Relaxed structures: Mg3CdZn2O6

One point defect at a time was put into Mg3CdZn2O6: Mg vacancy (site 2 of 3); Zn-on-Mg antisite (site 2 of 3); Cd-on-Zn antisite (site 1 of 2). The perfect cell has 36 atoms. Its lattice was held, and the atoms relaxed.

Mg3CdZn2O6 (P3m1), relaxed in WC (SIESTA):
{"group": "P3m1", "cell": {"a": 3.326, "c": 15.855}, "sites": [["Cd", "1a", 0, 0, 0.5032], ["Mg", "1b", "1/3", "2/3", 0.3179], ["Mg", "1b", "1/3", "2/3", 0.6784], ["Mg", "1b", "1/3", "2/3", 0.998], ["O", "1a", 0, 0, 0.2841], ["O", "1a", 0, 0, 0.6436], ["O", "1a", 0, 0, 0.9643], ["O", "1b", "1/3", "2/3", 0.1236], ["O", "1b", "1/3", "2/3", 0.4434], ["O", "1b", "1/3", "2/3", 0.8039], ["Zn", "1a", 0, 0, 0.16], ["Zn", "1a", 0, 0, 0.8401]]}

A neutral Mg vacancy (site 2 of 3) in Mg3CdZn2O6 (P3m1), 36-atom cell, spin-polarized, relaxed in r2SCAN (VASP):
{"group": "P31m", "cell": {"a": 5.714, "c": 15.953}, "sites": [["Cd", "3c", 0, 0.6791, 0.4941], ["Mg", "1a", 0, 0, 0.0024], ["Mg", "1a", 0, 0, 0.32], ["Mg", "2b", "1/3", "2/3", 0.0041], ["Mg", "2b", "1/3", "2/3", 0.3206], ["Mg", "2b", "1/3", "2/3", 0.6723], ["O", "1a", 0, 0, 0.1972], ["O", "1a", 0, 0, 0.5612], ["O", "1a", 0, 0, 0.8779], ["O", "2b", "1/3", "2/3", 0.1973], ["O", "2b", "1/3", "2/3", 0.5511], ["O", "2b", "1/3", "2/3", 0.8813], ["O", "3c", 0, 0.6073, 0.7225], ["O", "3c", 0, 0.6669, 0.3545], ["O", "3c", 0, 0.6677, 0.0369], ["Zn", "3c", 0, 0.6667, 0.8402], ["Zn", "3c", 0, 0.667, 0.1603]]}

A neutral Mg vacancy (site 2 of 3) in Mg3CdZn2O6 (P3m1), 36-atom cell, spin-polarized, relaxed in PBE (VASP):
{"group": "P31m", "cell": {"a": 5.784, "c": 16.144}, "sites": [["Cd", "3c", 0, 0.6783, 0.4944], ["Mg", "1a", 0, 0, 0.0022], ["Mg", "1a", 0, 0, 0.3208], ["Mg", "2b", "1/3", "2/3", 0.004], ["Mg", "2b", "1/3", "2/3", 0.3211], ["Mg", "2b", "1/3", "2/3", 0.6729], ["O", "1a", 0, 0, 0.198], ["O", "1a", 0, 0, 0.5605], ["O", "1a", 0, 0, 0.8778], ["O", "2b", "1/3", "2/3", 0.1978], ["O", "2b", "1/3", "2/3", 0.5512], ["O", "2b", "1/3", "2/3", 0.8814], ["O", "3c", 0, 0.6064, 0.7219], ["O", "3c", 0, 0.6665, 0.355], ["O", "3c", 0, 0.6679, 0.0368], ["Zn", "3c", 0, 0.6667, 0.8389], ["Zn", "3c", 0, 0.6672, 0.1601]]}

A neutral Mg vacancy (site 2 of 3) in Mg3CdZn2O6 (P3m1), 36-atom cell, spin-polarized, relaxed in WC (SIESTA):
{"group": "P31m", "cell": {"a": 5.761, "c": 15.855}, "sites": [["Cd", "3c", 0, 0.682, 0.4954], ["Mg", "1a", 0, 0, 0.0042], ["Mg", "1a", 0, 0, 0.3201], ["Mg", "2b", "1/3", "2/3", 0.0044], ["Mg", "2b", "1/3", "2/3", 0.322], ["Mg", "2b", "1/3", "2/3", 0.673], ["O", "1a", 0, 0, 0.1953], ["O", "1a", 0, 0, 0.5635], ["O", "1a", 0, 0, 0.8782], ["O", "2b", "1/3", "2/3", 0.1965], ["O", "2b", "1/3", "2/3", 0.5486], ["O", "2b", "1/3", "2/3", 0.8793], ["O", "3c", 0, 0.6183, 0.721], ["O", "3c", 0, 0.6668, 0.037], ["O", "3c", 0, 0.6677, 0.3552], ["Zn", "3c", 0, 0.666, 0.1609], ["Zn", "3c", 0, 0.6689, 0.8401]]}

A neutral Zn-on-Mg antisite (site 2 of 3) in Mg3CdZn2O6 (P3m1), 36-atom cell, relaxed in r2SCAN (VASP):
{"group": "P31m", "cell": {"a": 5.714, "c": 15.953}, "sites": [["Cd", "3c", 0, 0.6662, 0.4959], ["Mg", "1a", 0, 0, 0.0017], ["Mg", "1a", 0, 0, 0.321], ["Mg", "2b", "1/3", "2/3", 0.0011], ["Mg", "2b", "1/3", "2/3", 0.321], ["Mg", "2b", "1/3", "2/3", 0.6804], ["O", "1a", 0, 0, 0.1976], ["O", "1a", 0, 0, 0.5577], ["O", "1a", 0, 0, 0.8785], ["O", "2b", "1/3", "2/3", 0.1977], ["O", "2b", "1/3", "2/3", 0.558], ["O", "2b", "1/3", "2/3", 0.8777], ["O", "3c", 0, 0.6649, 0.716], ["O", "3c", 0, 0.6664, 0.0359], ["O", "3c", 0, 0.6666, 0.3562], ["Zn", "1a", 0, 0, 0.6814], ["Zn", "3c", 0, 0.6665, 0.1593], ["Zn", "3c", 0, 0.6677, 0.8396]]}

A neutral Zn-on-Mg antisite (site 2 of 3) in Mg3CdZn2O6 (P3m1), 36-atom cell, relaxed in PBE (VASP):
{"group": "P31m", "cell": {"a": 5.784, "c": 16.144}, "sites": [["Cd", "3c", 0, 0.6657, 0.4959], ["Mg", "1a", 0, 0, 0.002], ["Mg", "1a", 0, 0, 0.3216], ["Mg", "2b", "1/3", "2/3", 0.0013], ["Mg", "2b", "1/3", "2/3", 0.3216], ["Mg", "2b", "1/3", "2/3", 0.6799], ["O", "1a", 0, 0, 0.1982], ["O", "1a", 0, 0, 0.5566], ["O", "1a", 0, 0, 0.8789], ["O", "2b", "1/3", "2/3", 0.1983], ["O", "2b", "1/3", "2/3", 0.5576], ["O", "2b", "1/3", "2/3", 0.8778], ["O", "3c", 0, 0.6644, 0.7155], ["O", "3c", 0, 0.6664, 0.0359], ["O", "3c", 0, 0.6666, 0.3564], ["Zn", "1a", 0, 0, 0.6805], ["Zn", "3c", 0, 0.6665, 0.1595], ["Zn", "3c", 0, 0.6681, 0.8393]]}

A neutral Zn-on-Mg antisite (site 2 of 3) in Mg3CdZn2O6 (P3m1), 36-atom cell, relaxed in WC (SIESTA):
{"group": "P31m", "cell": {"a": 5.761, "c": 15.855}, "sites": [["Cd", "3c", 0, 0.667, 0.4969], ["Mg", "1a", 0, 0, 0.0034], ["Mg", "1a", 0, 0, 0.3213], ["Mg", "2b", "1/3", "2/3", 0.0014], ["Mg", "2b", "1/3", "2/3", 0.3219], ["Mg", "2b", "1/3", "2/3", 0.6814], ["O", "1a", 0, 0, 0.1956], ["O", "1a", 0, 0, 0.5569], ["O", "1a", 0, 0, 0.8781], ["O", "2b", "1/3", "2/3", 0.1964], ["O", "2b", "1/3", "2/3", 0.5563], ["O", "2b", "1/3", "2/3", 0.8757], ["O", "3c", 0, 0.6657, 0.0358], ["O", "3c", 0, 0.6669, 0.3564], ["O", "3c", 0, 0.6683, 0.7159], ["Zn", "1a", 0, 0, 0.6817], ["Zn", "3c", 0, 0.6658, 0.1599], ["Zn", "3c", 0, 0.6694, 0.8401]]}

A neutral Cd-on-Zn antisite (site 1 of 2) in Mg3CdZn2O6 (P3m1), 36-atom cell, relaxed in r2SCAN (VASP):
{"group": "P31m", "cell": {"a": 5.714, "c": 15.953}, "sites": [["Cd", "1a", 0, 0, 0.4981], ["Cd", "1a", 0, 0, 0.8427], ["Cd", "2b", "1/3", "2/3", 0.4923], ["Mg", "3c", 0, 0.3309, 0.3211], ["Mg", "3c", 0, 0.3365, 0.6773], ["Mg", "3c", 0, 0.3397, 0.0048], ["O", "1a", 0, 0, 0.0341], ["O", "1a", 0, 0, 0.358], ["O", "1a", 0, 0, 0.7056], ["O", "2b", "1/3", "2/3", 0.0404], ["O", "2b", "1/3", "2/3", 0.3541], ["O", "2b", "1/3", "2/3", 0.7141], ["O", "3c", 0, 0.3302, 0.1984], ["O", "3c", 0, 0.3389, 0.5554], ["O", "3c", 0, 0.3647, 0.8827], ["Zn", "1a", 0, 0, 0.1582], ["Zn", "2b", "1/3", "2/3", 0.1626], ["Zn", "2b", "1/3", "2/3", 0.8377]]}

A neutral Cd-on-Zn antisite (site 1 of 2) in Mg3CdZn2O6 (P3m1), 36-atom cell, relaxed in PBE (VASP):
{"group": "P31m", "cell": {"a": 5.784, "c": 16.144}, "sites": [["Cd", "1a", 0, 0, 0.4975], ["Cd", "1a", 0, 0, 0.842], ["Cd", "2b", "1/3", "2/3", 0.4928], ["Mg", "3c", 0, 0.3313, 0.3217], ["Mg", "3c", 0, 0.3362, 0.6769], ["Mg", "3c", 0, 0.3392, 0.0048], ["O", "1a", 0, 0, 0.0345], ["O", "1a", 0, 0, 0.3578], ["O", "1a", 0, 0, 0.7052], ["O", "2b", "1/3", "2/3", 0.0402], ["O", "2b", "1/3", "2/3", 0.3547], ["O", "2b", "1/3", "2/3", 0.7135], ["O", "3c", 0, 0.3306, 0.1991], ["O", "3c", 0, 0.3379, 0.555], ["O", "3c", 0, 0.3634, 0.8826], ["Zn", "1a", 0, 0, 0.1587], ["Zn", "2b", "1/3", "2/3", 0.1626], ["Zn", "2b", "1/3", "2/3", 0.8374]]}

A neutral Cd-on-Zn antisite (site 1 of 2) in Mg3CdZn2O6 (P3m1), 36-atom cell, relaxed in WC (SIESTA):
{"group": "P31m", "cell": {"a": 5.761, "c": 15.855}, "sites": [["Cd", "1a", 0, 0, 0.4991], ["Cd", "1a", 0, 0, 0.8437], ["Cd", "2b", "1/3", "2/3", 0.4928], ["Mg", "3c", 0, 0.3305, 0.3216], ["Mg", "3c", 0, 0.3367, 0.6781], ["Mg", "3c", 0, 0.3396, 0.0059], ["O", "1a", 0, 0, 0.034], ["O", "1a", 0, 0, 0.3583], ["O", "1a", 0, 0, 0.7058], ["O", "2b", "1/3", "2/3", 0.0406], ["O", "2b", "1/3", "2/3", 0.3538], ["O", "2b", "1/3", "2/3", 0.7141], ["O", "3c", 0, 0.3301, 0.1969], ["O", "3c", 0, 0.3389, 0.5536], ["O", "3c", 0, 0.3637, 0.8814], ["Zn", "1a", 0, 0, 0.1587], ["Zn", "2b", "1/3", "2/3", 0.1635], ["Zn", "2b", "1/3", "2/3", 0.8383]]}
